Relaxed structures: Pd6SnTe2

In Pd6SnTe2, one Sn atom in 4 was replaced by Ti or Ga. All runs used one cell of 36 atoms, in which the atoms and the lattice relaxed.

Pd6SnTe2 (Cm), relaxed in r2SCAN:
{"group": "Cm", "cell": {"a": 5.734, "b": 5.733, "c": 10.782, "beta": 105.41}, "sites": [["Pd", "2a", 0, 0, 0], ["Pd", "2a", 0.1988, 0.5, 0.3979], ["Pd", "4b", 0.1562, 0.25, 0.8122], ["Pd", "4b", 0.3447, 0.25, 0.1896], ["Sn", "2a", 0.0021, 0.5, 0.0042], ["Te", "2a", 0.1832, 0, 0.3667], ["Te", "2a", 0.3251, 0.5, 0.6498]]}

Pd6SnTe2 (Cm), relaxed in PBEsol:
{"group": "Cm", "cell": {"a": 5.675, "b": 5.674, "c": 10.689, "beta": 105.37}, "sites": [["Pd", "2a", 0.1982, 0.5, 0.3971], ["Pd", "2a", 0.4999, 0.5, 0.9997], ["Pd", "4b", 0.1553, 0.25, 0.8103], ["Pd", "4b", 0.3456, 0.25, 0.1915], ["Sn", "2a", 0.0023, 0.5, 0.0046], ["Te", "2a", 0.1848, 0, 0.3701], ["Te", "2a", 0.3239, 0.5, 0.6471]]}

Pd6SnTe2 (Cm), relaxed in HSE06:
{"group": "Cm", "cell": {"a": 5.715, "b": 5.714, "c": 10.783, "beta": 105.35}, "sites": [["Pd", "2a", 0.2005, 0.5, 0.4009], ["Pd", "2a", 0.4995, 0.5, 0.9991], ["Pd", "4b", 0.1555, 0.2501, 0.811], ["Pd", "4b", 0.3449, 0.25, 0.1901], ["Sn", "2a", 0.0027, 0.5, 0.0053], ["Te", "2a", 0.1814, 0, 0.3631], ["Te", "2a", 0.3261, 0.5, 0.6516]]}

Ti substituting for Sn in Pd6SnTe2 (Cm), 1 in 4, relaxed in r2SCAN:
36
Lattice="-8.0895 0.0002 0 -0.0002 8.0895 0 2.0223 2.0223 -10.3569" pbc="T T T"
Pd -1.986 6.104 -10.356
Pd 0 1.982 -8.451
Pd -6.108 8.09 -8.451
Pd -4.045 2.02 -8.423
Pd -6.069 4.045 -8.423
Pd -2.02 4.044 -8.421
Pd -4.046 6.07 -8.421
Pd 0.001 6.109 -8.449
Pd -1.981 8.091 -8.449
Te -6.074 2.015 -6.736
Te -2.016 2.015 -6.736
Te -6.074 6.074 -6.736
Te -2.015 6.075 -6.738
Pd -6.065 2.024 -4.117
Pd -2.026 2.023 -4.108
Pd -6.066 6.063 -4.108
Pd -2.025 6.064 -4.123
Te -4.045 4.045 -3.81
Te 0.001 4.042 -3.799
Te -4.048 8.091 -3.799
Te 0.001 8.091 -3.803
Pd -4.037 2.024 -1.952
Pd -0.007 2.022 -1.952
Pd -6.065 4.053 -1.952
Pd -6.068 8.082 -1.952
Pd -2.023 4.091 -1.92
Pd -3.998 6.066 -1.92
Pd -0.047 6.068 -1.922
Pd -2.022 8.043 -1.922
Ti -2.022 6.067 -0.058
Sn -6.067 2.023 -0.046
Sn -2.023 2.023 -0.036
Pd -0.036 4.082 -0.002
Sn -6.067 6.067 -0.036
Pd -4.008 8.053 -0.002
Pd -0.037 8.053 -0.002

Ti substituting for Sn in Pd6SnTe2 (Cm), 1 in 4, relaxed in PBEsol:
36
Lattice="-8.0039 -0.0005 0.0001 0.0005 8.0039 -0.0001 2.0012 2.0012 -10.2723" pbc="T T T"
Pd -1.963 6.04 -10.269
Pd 0 1.965 -8.362
Pd 0.002 6.04 -8.359
Pd -6.038 8.004 -8.362
Pd -1.964 8.005 -8.359
Pd -4.002 2 -8.334
Pd -6.004 4.002 -8.334
Pd -1.999 4.001 -8.331
Pd -4.002 6.005 -8.331
Te -6.011 1.992 -6.654
Te -1.993 1.993 -6.652
Te -6.01 6.01 -6.652
Te -1.992 6.011 -6.656
Pd -6.001 2.002 -4.078
Pd -2.004 2.001 -4.067
Pd -6.002 5.999 -4.067
Pd -2.003 6.001 -4.082
Te -4.001 4.002 -3.811
Te 0 4 -3.802
Te -4.004 8.003 -3.802
Te 0.001 8.004 -3.805
Pd -3.996 2.002 -1.956
Pd -0.006 2 -1.957
Pd -6.001 4.008 -1.956
Pd -6.003 7.998 -1.957
Pd -2.001 4.044 -1.925
Pd -3.959 6.002 -1.925
Pd -0.042 6.003 -1.927
Pd -2 7.961 -1.927
Ti -2.001 6.003 -0.059
Sn -6.002 2.001 -0.048
Sn -2.001 2.002 -0.04
Pd -0.036 4.039 0
Sn -6.002 6.002 -0.04
Pd -3.964 7.967 0
Pd -0.036 7.967 0

Ti substituting for Sn in Pd6SnTe2 (Cm), 1 in 4, relaxed in HSE06:
36
Lattice="-8.0639 0.0005 -0.0004 -0.0005 8.0639 0.0004 2.0153 2.0153 -10.3529" pbc="T T T"
Pd -1.989 6.076 -10.344
Pd 1.988 6.076 -10.347
Pd -1.989 10.052 -10.347
Pd 1.987 10.051 -10.346
Pd -4.033 2.014 -8.401
Pd -0.001 1.977 -8.442
Pd -6.051 4.032 -8.401
Pd -2.014 4.03 -8.4
Pd -4.034 6.05 -8.4
Pd 0.001 6.086 -8.441
Pd -6.087 8.064 -8.442
Pd -1.978 8.065 -8.441
Te -6.06 2.004 -6.752
Te -2.006 6.059 -6.754
Te -2.006 2.004 -6.75
Te -6.06 6.058 -6.75
Pd -2.019 6.045 -4.15
Pd -6.046 2.018 -4.147
Pd -2.02 2.018 -4.134
Pd -6.047 6.045 -4.134
Te -4.031 4.034 -3.776
Te -0.001 4.03 -3.763
Te -4.034 8.064 -3.763
Te -0.001 8.063 -3.768
Pd -4.022 2.019 -1.962
Pd -0.01 2.015 -1.962
Pd -6.046 4.043 -1.962
Pd -6.049 8.054 -1.962
Pd -2.017 4.082 -1.916
Pd -3.982 6.047 -1.916
Pd -0.05 6.049 -1.918
Pd -2.016 8.014 -1.918
Sn -6.048 2.016 -0.059
Ti -2.016 6.048 -0.071
Sn -2.016 2.017 -0.044
Sn -6.048 6.048 -0.044

Ga substituting for Sn in Pd6SnTe2 (Cm), 1 in 4, relaxed in r2SCAN:
36
Lattice="-8.0794 0.0003 -0.0013 -0.0003 8.0794 0.0013 2.0181 2.0181 -10.3809" pbc="T T T"
Pd -0.002 1.985 -8.473
Pd -0.001 6.091 -8.473
Pd -6.094 8.078 -8.473
Pd -1.988 8.078 -8.473
Pd -4.042 2.009 -8.427
Pd -6.071 4.038 -8.427
Pd -2.012 4.037 -8.428
Pd -4.043 6.068 -8.428
Te -6.075 2.005 -6.758
Te -2.009 2.005 -6.756
Te -6.075 6.07 -6.756
Te -2.01 6.07 -6.76
Pd -6.061 2.019 -4.142
Pd -2.019 2.018 -4.134
Pd -6.061 6.061 -4.134
Pd -2.018 6.061 -4.138
Te -0.01 4.05 -3.793
Te -4.029 4.05 -3.8
Te -4.03 8.07 -3.793
Te -0.01 8.07 -3.788
Pd -4.03 2.021 -1.975
Pd -0.01 2.02 -1.97
Pd -6.059 4.049 -1.975
Pd -6.059 8.07 -1.97
Pd -2.021 4.074 -1.923
Pd -4.006 6.059 -1.923
Pd -0.035 6.059 -1.919
Pd -2.02 8.045 -1.919
Ga -2.021 6.058 -0.053
Sn -6.059 2.02 -0.04
Sn -2.021 2.02 -0.039
Pd -4.035 4.045 -0.002
Pd -0.005 4.044 0
Sn -6.059 6.059 -0.039
Pd -4.035 8.074 0
Pd -0.005 8.075 0.001

Ga substituting for Sn in Pd6SnTe2 (Cm), 1 in 4, relaxed in PBEsol:
36
Lattice="-7.9979 0 -0.0015 0 7.9979 0.0015 1.9976 1.9976 -10.2873" pbc="T T T"
Pd 1.986 6.008 -10.285
Pd -1.99 9.984 -10.285
Pd 1.986 9.984 -10.284
Pd -0.002 1.968 -8.371
Pd -0.001 6.026 -8.371
Pd -6.03 7.995 -8.371
Pd -1.972 7.997 -8.371
Pd -4.001 1.989 -8.334
Pd -6.009 3.997 -8.334
Pd -1.994 3.995 -8.334
Pd -4.002 6.004 -8.334
Te -6.012 1.985 -6.669
Te -1.991 1.985 -6.666
Te -6.013 6.007 -6.666
Te -1.991 6.007 -6.671
Pd -5.998 1.999 -4.095
Pd -1.999 1.999 -4.086
Pd -5.999 5.999 -4.086
Pd -1.998 6 -4.093
Te -3.99 4.008 -3.8
Te -0.008 4.007 -3.795
Te -3.991 7.99 -3.795
Te -0.008 7.99 -3.791
Pd -3.991 2 -1.973
Pd -0.008 2 -1.97
Pd -5.998 4.007 -1.973
Pd -5.998 7.99 -1.97
Pd -2 4.03 -1.932
Pd -3.968 5.998 -1.932
Pd -0.031 5.998 -1.929
Pd -2 7.967 -1.929
Ga -2 5.997 -0.057
Sn -5.998 2 -0.043
Sn -2 2 -0.043
Pd -3.988 4.01 0.001
Sn -5.998 5.998 -0.043

Ga substituting for Sn in Pd6SnTe2 (Cm), 1 in 4, relaxed in HSE06:
36
Lattice="-8.0484 0 -0.0018 0 8.0484 0.0018 2.0098 2.0098 -10.4007" pbc="T T T"
Pd -2.009 6.04 -10.394
Pd 2.004 6.04 -10.392
Pd -2.009 10.052 -10.392
Pd 2.004 10.052 -10.39
Pd -0.003 1.984 -8.469
Pd -0.002 6.06 -8.468
Pd -6.064 8.046 -8.469
Pd -1.989 8.046 -8.468
Pd -4.027 2.003 -8.432
Pd -6.046 4.022 -8.432
Pd -2.007 4.021 -8.431
Pd -4.028 6.041 -8.431
Te -6.052 1.996 -6.788
Te -2.003 1.996 -6.786
Te -6.052 6.045 -6.786
Te -2.003 6.045 -6.788
Pd -6.04 2.008 -4.185
Pd -2.009 2.009 -4.176
Pd -6.04 6.039 -4.176
Pd -2.009 6.04 -4.178
Te -4.013 4.036 -3.771
Te -0.01 4.035 -3.763
Te -4.014 8.038 -3.763
Te -0.01 8.039 -3.76
Pd -4.016 2.013 -1.984
Pd -0.008 2.013 -1.978
Pd -6.035 4.032 -1.984
Pd -6.036 8.041 -1.978
Pd -2.013 4.053 -1.938
Pd -3.996 6.036 -1.938
Pd -0.029 6.036 -1.933
Pd -2.012 8.02 -1.933
Sn -6.036 2.013 -0.052
Ga -2.013 6.035 -0.07
Sn -2.013 2.013 -0.05
Sn -6.036 6.035 -0.05
